Relaxed structures: Ca2PI

In Ca2PI, every Ca atom was replaced by Mg, Sr or Ba. Each began in the structure of Ca2PI, and the atoms and the lattice relaxed within its symmetry.

Sr2PI (R-3m), relaxed in PBEsol (VASP):
{"group": "R-3m", "cell": {"a": 4.47, "c": 23.185}, "sites": [["I", "3a", 0, 0, 0], ["P", "3b", 0, 0, 0.5], ["Sr", "6c", 0, 0, 0.232]]}

Sr2PI (R-3m), held on the lattice of Ca2PI, relaxed in PBEsol (VASP):
{"group": "R-3m", "cell": {"a": 4.248, "c": 21.987}, "sites": [["I", "3a", 0, 0, 0], ["P", "3b", 0, 0, 0.5], ["Sr", "6c", 0, 0, 0.235]]}
